Crystal record: TiNbO4 (Pmn21)

The starting structure is that of NbO2 (P4_2/mnm), with 1/2 of the Nb replaced by Ti in one ordered arrangement.

How was it computed?
The geometry is from PBE (Quantum ESPRESSO, 40 Ry cutoff) under symmetry constraints. Values from the machine-learned potential MACE-MPA-0 follow a separate relaxation.

Computing times, on virtual CPUs of a shared Intel Xeon (Granite Rapids) server
Method | k-points | One run
PBE (Quantum ESPRESSO) | 10×3×6 | not given
r2SCAN (our DFT code) | 10×3×6 | 79 s on 1 CPU
HSEsol (our DFT code) | 6×2×4 | 2.1 min on 4 CPUs
MACE-MPA-0 | n/a | under 1 s on 1 CPU
One run is the wall time to compute the 12-atom cell from scratch, at fixed geometry with those k-points, plus any analysis of its bands, orbitals and charges, which differs between methods.

A machine-learned potential finds that this structure, once disturbed, distorts and gains at least 6 meV per atom. The density of states is a broadened average over interpolated bands, and can be 20% or more from the value at the Fermi level itself. The orbitals' densities at the program's own Fermi level add up to more than the PBE density of states. Two such values in three are over 10% too low, and some by half.

Where are the atoms?
The crystal is orthorhombic (Pmn21). Its primitive cell in JSON:
{"lattice_angstrom": [[2.9762, 0.0, 0.0], [0.0, 9.566, 0.0], [0.0, 0.0, 4.7855]], "species": ["O", "O", "O", "O", "O", "O", "O", "O", "Ti", "Ti", "Nb", "Nb"], "fractional": [[0.5, 0.4747, 0.1835], [0.0, 0.2319, 0.2923], [0.5, 0.28, 0.8025], [0.0, 0.5253, 0.6835], [0.5, 0.9759, 0.2147], [0.0, 0.72, 0.3025], [0.5, 0.7681, 0.7923], [0.0, 0.0241, 0.7147], [0.0, 0.383, 0.9993], [0.5, 0.617, 0.4993], [0.5, 0.1332, 0.5078], [0.0, 0.8668, 0.0078]]}

What is known of its stability?
At 0 K, MACE-MPA-0 finds it unstable, with imaginary vibration in a supercell of 48 atoms (down to 88i cm⁻¹).

What does the calculation predict?
Property | PBE | MACE-MPA-0
Formation energy (eV/atom) | −2.788 | −2.887
Volume per atom (Å³) | 11.35 | 11.50
Bulk modulus (GPa) | n/a | 195
Density of states within 0.4 eV of E_F (states/eV per atom) | 0.44 | n/a

It has no band gap in PBE, and the states at the Fermi level are mainly Nb d and Ti d.

What has been measured?
A sample of this composition has been made, with a cell that fits P42/mnm (quoted by Hiroi, 2015).